ScHfSn (P4/nmm)

The starting structure is a calculated one from the Alexandria database (agm005649741).

Structure relaxed by r2SCAN in our DFT code. Relaxed separately: the hybrid HSE06 (our DFT code).

Computing times, on virtual CPUs of a shared AMD EPYC server
Method | k-points | One run
r2SCAN (our DFT code) | 10×10×5 | 48 s on 1 CPU
r2SCAN+rVV10 (VASP) | 10×10×5 | not given
HSE06 (our DFT code) | 8×8×4 | 2.3 min on 6 CPUs
HSEsol+SOC (our DFT code) | 8×8×4 | 4.8 min on 16 CPUs
One run is the wall time to compute the 6-atom cell from scratch, at fixed geometry with those k-points, plus any analysis of its bands, orbitals and charges, which differs between methods.

The plasma energy is the unscreened one, from the bands' slopes on the Fermi surface, which was sampled on a fine grid of its own, and not on the k-mesh. It is not the plasmon's energy, which is shifted by transitions between bands. Among metals that have been measured, Drude fits to optical data mostly come within 10% of such values for simple and noble metals. They are up to about 40% lower for transition metals and their compounds, and lower still for strongly correlated ones. The mean over directions is a root mean square, and can be far from the value in any one direction: here the values in the basal plane and along c differ by a factor of up to 2.0. Spin-orbit coupling can matter with Hf: in tests on metals with 5d elements, it lowered the plasma energy by 5% typically and 17% at most. The resistivity is only the part that phonons cause in a perfect, ordered crystal, by the Boltzmann equation with harmonic phonons and no thermal expansion. In tests, half of 74 compounds measured 1.1 to 2 times r2SCAN's value, or 1.2 to 2.1 times PBEsol's, in part from their defects. A quarter measured more, carbides often several times as much, and a few about a third less than was computed. Spin-orbit coupling is left out, and can matter with Hf: in tests with Ta, W, Re, Ir and Pt, leaving it out put the resistivity 4 to 36% low. The mean over directions is the inverse of the mean conductivity, and is near a polycrystal's value. HSE06 tends to make a metal's bands too wide and its moments too large, so a GGA is often nearer to measurement.

The crystal is tetragonal (P4/nmm). Its primitive cell in extended XYZ format, in Å:
6
Lattice="4.2323 0 0 0 4.2323 0 0 0 7.8151" pbc="T T T"
Sc 2.116 0 2.599
Sc 0 2.116 5.216
Sn 2.116 0 5.613
Sn 0 2.116 2.202
Hf 0 0 0
Hf 2.116 2.116 0

Method | Formation energy (eV/atom) | Volume per atom (Å³) | Resistivity from phonons at 300 K (mean over directions), in μΩ cm | Drude plasma energy (mean over directions), in eV
r2SCAN | −0.570 | 23.33 | 38.6 | 2.79
HSE06 | −0.570 | 23.41 | n/a | n/a

It has no band gap in r2SCAN, and the states at the Fermi level are mainly Hf d and Sc d. It has none in HSE06 or HSEsol+SOC either.

At 0 K, r2SCAN finds no imaginary vibration in a supercell of 108 atoms.